Computed properties of NaBiW2Se8 (C2/m)

This crystal was derived from AgBiW2O8 (C2/m) by replacing Ag by Na, then replacing O by Se.

Method
VASP relaxed the cell in HSE06, with PBE PAW potentials (Na_pv, Se, W_sv, Bi_d), a 520 eV cutoff, Gaussian smearing of 0.02 eV, 25% exact exchange screened at 0.2 1/Å, and energies, forces and stresses corrected to twice the k-points along each axis by r2SCAN's change. A copy was also relaxed with r2SCAN (VASP) and the machine-learned potential PET-MAD-S 1.6.

Computing times, on virtual CPUs of a shared Intel Xeon server
Method | k-points | One run
HSE06 (VASP) | 2×2×2 | 34 min on 16 CPUs
r2SCAN (VASP) | 3×3×3 | 6.8 min on 8 CPUs
mBJ (VASP) | 3×3×3 | 46 min on 6 CPUs
mTASK (VASP) | 3×3×3 | 7.6 min on 6 CPUs
sX-LDA (VASP) | 2×2×2 | 32 min on 16 CPUs
PET-MAD-S 1.6 | n/a | under 1 s on 1 CPU
One run is the wall time to compute the 24-atom cell from scratch, at fixed geometry with those k-points, plus any analysis of its bands, orbitals and charges, which differs between methods. Semilocal runs correct the energies, forces and stresses of HSE06 (VASP) for a coarse k-mesh, and a single run's time leaves them out.

A machine-learned potential finds that this structure, once disturbed, distorts and gains at least 20 meV per atom. Spin-orbit coupling is left out of the properties listed below, though the crystal holds Bi and W. The HSE06 k-mesh is coarse, which can put its gap about 0.05 eV off.

Structure
{"space_group": "C2/m (No. 12)", "abc_angstrom": [12.829, 13.836, 9.041], "angles": [90, 126.76, 90], "sites": [["Se", "4i", 0.0427, 0, 0.8388], ["Se", "4i", 0.5172, 0, 0.3304], ["Se", "8j", 0.0716, 0.2416, 0.3726], ["Se", "8j", 0.1815, 0.3676, 0.1072], ["Se", "8j", 0.2735, 0.1169, 0.2379], ["Na", "4i", 0.216, 0, 0.556], ["W", "4h", 0, 0.3418, 0.5], ["W", "4i", 0.2923, 0, 0.0189], ["Bi", "4g", 0, 0.1605, 0]]}

Properties
Property | Method and value
Band gap (eV) | HSE06 gives 0.38, r2SCAN gives 0.13
Formation energy (eV/atom) | HSE06 gives −0.272, r2SCAN gives −0.345
Volume per atom (Å³) | HSE06 gives 26.79, r2SCAN gives 26.76, PET-MAD-S 1.6 gives 26.09

In HSE06 the valence edge is mainly Se p.

Stability
At 0 K, PET-MAD-S 1.6 finds a vibration that is very soft or unstable.